Relaxed structures: ScGe2

In ScGe2, every Ge atom was replaced by Si or Ga. Each began in the structure of ScGe2, and the atoms and the lattice relaxed within its symmetry.

ScGe2 (Cmcm), relaxed in r2SCAN (VASP):
{"group": "Cmcm", "cell": {"a": 3.862, "b": 15.093, "c": 3.79}, "sites": [["Ge", "4c", 0, 0.2514, 0.25], ["Ge", "4c", 0, 0.4443, 0.75], ["Sc", "4c", 0, 0.1029, 0.75]]}

ScGe2 (Cmcm), relaxed in GAM (VASP) (doubtful: it relaxed to a cell whose proportions differ from the given one's by over 8%):
{"group": "Cmcm", "cell": {"a": 3.954, "b": 14.0, "c": 3.865}, "sites": [["Ge", "4c", 0, 0.2506, 0.25], ["Ge", "4c", 0, 0.4312, 0.75], ["Sc", "4c", 0, 0.0948, 0.75]]}

ScSi2 (Cmcm), relaxed in r2SCAN (VASP):
{"group": "Cmcm", "cell": {"a": 3.741, "b": 14.759, "c": 3.671}, "sites": [["Sc", "4c", 0, 0.1032, 0.75], ["Si", "4c", 0, 0.2506, 0.25], ["Si", "4c", 0, 0.4498, 0.75]]}

ScSi2 (Cmcm), relaxed in PBEsol (GPAW):
{"group": "Cmcm", "cell": {"a": 3.743, "b": 14.23, "c": 3.654}, "sites": [["Sc", "4c", 0, 0.1011, 0.25], ["Si", "4c", 0, 0.2504, 0.75], ["Si", "4c", 0, 0.4451, 0.25]]}

ScSi2 (Cmcm), relaxed in GAM (VASP) (doubtful: it relaxed to a cell whose proportions differ from the given one's by over 8%):
{"group": "Cmcm", "cell": {"a": 3.745, "b": 12.656, "c": 3.536}, "sites": [["Sc", "4c", 0, 0.094, 0.25], ["Si", "4c", 0, 0.253, 0.75], ["Si", "4c", 0, 0.4283, 0.25]]}

ScGa2 (Cmcm), relaxed in r2SCAN (VASP):
{"group": "Cmcm", "cell": {"a": 4.221, "b": 14.111, "c": 3.707}, "sites": [["Ga", "4c", 0, 0.2656, 0.25], ["Ga", "4c", 0, 0.4336, 0.75], ["Sc", "4c", 0, 0.0913, 0.75]]}

ScGa2 (Cmcm), relaxed in PBEsol (GPAW):
{"group": "Cmcm", "cell": {"a": 4.182, "b": 13.681, "c": 3.75}, "sites": [["Ga", "4c", 0, 0.2634, 0.25], ["Ga", "4c", 0, 0.4297, 0.75], ["Sc", "4c", 0, 0.0907, 0.75]]}

ScGa2 (Cmcm), relaxed in GAM (VASP) (doubtful: it relaxed to a cell whose proportions differ from the given one's by over 8%):
{"group": "Cmcm", "cell": {"a": 4.201, "b": 13.414, "c": 3.891}, "sites": [["Ga", "4c", 0, 0.2562, 0.75], ["Ga", "4c", 0, 0.4213, 0.25], ["Sc", "4c", 0, 0.0898, 0.25]]}

ScSi2 (Cmcm), held on the lattice of ScGe2, relaxed in r2SCAN (VASP):
{"group": "Cmcm", "cell": {"a": 3.862, "b": 15.09, "c": 3.79}, "sites": [["Sc", "4c", 0, 0.104, 0.25], ["Si", "4c", 0, 0.2507, 0.75], ["Si", "4c", 0, 0.4515, 0.25]]}

ScSi2 (Cmcm), held on the lattice of ScGe2, relaxed in PBEsol (GPAW):
{"group": "Cmcm", "cell": {"a": 3.856, "b": 14.611, "c": 3.781}, "sites": [["Sc", "4c", 0, 0.1019, 0.75], ["Si", "4c", 0, 0.2503, 0.25], ["Si", "4c", 0, 0.4471, 0.75]]}

ScSi2 (Cmcm), held on the lattice of ScGe2, relaxed in GAM (VASP) (doubtful: it relaxed to a cell whose proportions differ from the given one's by over 8%):
{"group": "Cmcm", "cell": {"a": 3.956, "b": 14.004, "c": 3.861}, "sites": [["Sc", "4c", 0, 0.0977, 0.75], ["Si", "4c", 0, 0.2511, 0.25], ["Si", "4c", 0, 0.44, 0.75]]}
